Relaxed structures: Ba2ZnF6

A uniaxial stress strained Ba2ZnF6 along [0001]. Positive strain is tensile. Indices refer to the conventional cell of the ordered crystal (P-3m1). The atoms and the rest of the lattice relaxed, so that the only stress is the imposed one.

Ba2ZnF6 (P-3m1), relaxed in LDA (SIESTA):
{"group": "P-3m1", "cell": {"a": 5.651, "c": 4.366}, "sites": [["Ba", "2d", "1/3", "2/3", 0.2653], ["F", "6i", 0.1743, 0.3485, 0.7617], ["Zn", "1a", 0, 0, 0]]}

Ba2ZnF6 (P-3m1), -1.5% uniaxial strain along [0001], relaxed in r2SCAN (our DFT code):
{"group": "P-3m1", "cell": {"a": 5.817, "c": 4.431}, "sites": [["Ba", "2d", "1/3", "2/3", 0.2678], ["F", "6i", 0.1726, 0.3452, 0.7648], ["Zn", "1a", 0, 0, 0]]}

Ba2ZnF6 (P-3m1), -1.5% uniaxial strain along [0001], relaxed in PBEsol (our DFT code):
{"group": "P-3m1", "cell": {"a": 5.796, "c": 4.386}, "sites": [["Ba", "2d", "1/3", "2/3", 0.2663], ["F", "6i", 0.1737, 0.3475, 0.7639], ["Zn", "1a", 0, 0, 0]]}

Ba2ZnF6 (P-3m1), -1.5% uniaxial strain along [0001], relaxed in LDA (SIESTA):
{"group": "P-3m1", "cell": {"a": 5.683, "c": 4.3}, "sites": [["Ba", "2d", "1/3", "2/3", 0.2647], ["F", "6i", 0.1741, 0.3483, 0.7609], ["Zn", "1a", 0, 0, 0]]}

Ba2ZnF6 (P-3m1), -0.75% uniaxial strain along [0001], relaxed in r2SCAN (our DFT code):
{"group": "P-3m1", "cell": {"a": 5.802, "c": 4.464}, "sites": [["Ba", "2d", "1/3", "2/3", 0.268], ["F", "6i", 0.1726, 0.3452, 0.7651], ["Zn", "1a", 0, 0, 0]]}

Ba2ZnF6 (P-3m1), -0.75% uniaxial strain along [0001], relaxed in PBEsol (our DFT code):
{"group": "P-3m1", "cell": {"a": 5.781, "c": 4.42}, "sites": [["Ba", "2d", "1/3", "2/3", 0.2665], ["F", "6i", 0.1737, 0.3475, 0.7643], ["Zn", "1a", 0, 0, 0]]}

Ba2ZnF6 (P-3m1), -0.75% uniaxial strain along [0001], relaxed in LDA (SIESTA):
{"group": "P-3m1", "cell": {"a": 5.667, "c": 4.333}, "sites": [["Ba", "2d", "1/3", "2/3", 0.265], ["F", "6i", 0.1742, 0.3484, 0.7613], ["Zn", "1a", 0, 0, 0]]}

Ba2ZnF6 (P-3m1), +0.75% uniaxial strain along [0001], relaxed in r2SCAN (our DFT code):
{"group": "P-3m1", "cell": {"a": 5.773, "c": 4.532}, "sites": [["Ba", "2d", "1/3", "2/3", 0.2685], ["F", "6i", 0.1726, 0.3452, 0.7659], ["Zn", "1a", 0, 0, 0]]}

Ba2ZnF6 (P-3m1), +0.75% uniaxial strain along [0001], relaxed in PBEsol (our DFT code):
{"group": "P-3m1", "cell": {"a": 5.751, "c": 4.486}, "sites": [["Ba", "2d", "1/3", "2/3", 0.2669], ["F", "6i", 0.1737, 0.3475, 0.7649], ["Zn", "1a", 0, 0, 0]]}

Ba2ZnF6 (P-3m1), +0.75% uniaxial strain along [0001], relaxed in LDA (SIESTA):
{"group": "P-3m1", "cell": {"a": 5.637, "c": 4.399}, "sites": [["Ba", "2d", "1/3", "2/3", 0.2656], ["F", "6i", 0.1743, 0.3487, 0.7621], ["Zn", "1a", 0, 0, 0]]}

Ba2ZnF6 (P-3m1), +1.5% uniaxial strain along [0001], relaxed in r2SCAN (our DFT code):
{"group": "P-3m1", "cell": {"a": 5.76, "c": 4.565}, "sites": [["Ba", "2d", "1/3", "2/3", 0.2687], ["F", "6i", 0.1726, 0.3451, 0.7663], ["Zn", "1a", 0, 0, 0]]}

Ba2ZnF6 (P-3m1), +1.5% uniaxial strain along [0001], relaxed in PBEsol (our DFT code):
{"group": "P-3m1", "cell": {"a": 5.737, "c": 4.52}, "sites": [["Ba", "2d", "1/3", "2/3", 0.267], ["F", "6i", 0.1737, 0.3474, 0.7653], ["Zn", "1a", 0, 0, 0]]}

Ba2ZnF6 (P-3m1), +1.5% uniaxial strain along [0001], relaxed in LDA (SIESTA):
{"group": "P-3m1", "cell": {"a": 5.623, "c": 4.431}, "sites": [["Ba", "2d", "1/3", "2/3", 0.2659], ["F", "6i", 0.1744, 0.3488, 0.7626], ["Zn", "1a", 0, 0, 0]]}

Ba2ZnF6 (P-3m1), +1.5% uniaxial strain along [0001], other dimensions held, relaxed in r2SCAN (our DFT code):
{"group": "P-3m1", "cell": {"a": 5.787, "c": 4.565}, "sites": [["Ba", "2d", "1/3", "2/3", 0.2684], ["F", "6i", 0.1725, 0.3449, 0.7669], ["Zn", "1a", 0, 0, 0]]}

Ba2ZnF6 (P-3m1), +1.5% uniaxial strain along [0001], other dimensions held, relaxed in PBEsol (our DFT code):
{"group": "P-3m1", "cell": {"a": 5.766, "c": 4.52}, "sites": [["Ba", "2d", "1/3", "2/3", 0.2668], ["F", "6i", 0.1736, 0.3472, 0.766], ["Zn", "1a", 0, 0, 0]]}

Ba2ZnF6 (P-3m1), +1.5% uniaxial strain along [0001], other dimensions held, relaxed in LDA (SIESTA):
{"group": "P-3m1", "cell": {"a": 5.651, "c": 4.431}, "sites": [["Ba", "2d", "1/3", "2/3", 0.2658], ["F", "6i", 0.1743, 0.3486, 0.7633], ["Zn", "1a", 0, 0, 0]]}
